Cs2PbSiO4 (P-3m1)

The starting structure is that of CsInO2 (P6_3/mmc), with In replaced by equal parts of Pb and Si in one ordered arrangement.

PBEsol: plane-wave DFT (GPAW), gave the structure
MACE-MPA-0: machine-learned potential, relaxed for itself

Computing times, on virtual CPUs of a shared server
Method | k-points | One run
PBEsol (GPAW) | 13×13×3 | 2.5 min on 6 CPUs
r2SCAN (VASP) | 13×13×3 | not given
MACE-MPA-0 | n/a | under 1 s on 1 CPU
One run is the wall time to compute the 8-atom cell from scratch, at fixed geometry with those k-points, plus any analysis of its bands, orbitals and charges, which differs between methods.

A machine-learned potential finds that this structure, once disturbed, distorts and gains at least 599 meV per atom. The density of states is a broadened average over interpolated bands, and can be 20% or more from the value at the Fermi level itself.

data_Cs2PbSiO4
_symmetry_space_group_name_H-M 'P-3m1'
_symmetry_Int_Tables_number 164
_cell_length_a 3.401
_cell_length_b 3.401
_cell_length_c 13.488
_cell_angle_alpha 90
_cell_angle_beta 90
_cell_angle_gamma 120
loop_
_atom_site_label
_atom_site_fract_x
_atom_site_fract_y
_atom_site_fract_z
O1 0.6667 0.3333 0.4417
O2 0.6667 0.3333 0.1052
Si1 0 0 0.5
Cs1 0.3333 0.6667 0.2529
Pb1 0 0 0

Formation energy (eV/atom): PBEsol gives −1.088, MACE-MPA-0 gives −1.130
Volume per atom (Å³): PBEsol gives 16.89, MACE-MPA-0 gives 17.73
Density of states at E_F (states/eV per atom): PBEsol gives 0.50

It has no band gap in PBEsol, and the states at the Fermi level are mainly O p and Pb s.

At 0 K, MACE-MPA-0 finds it unstable against strain.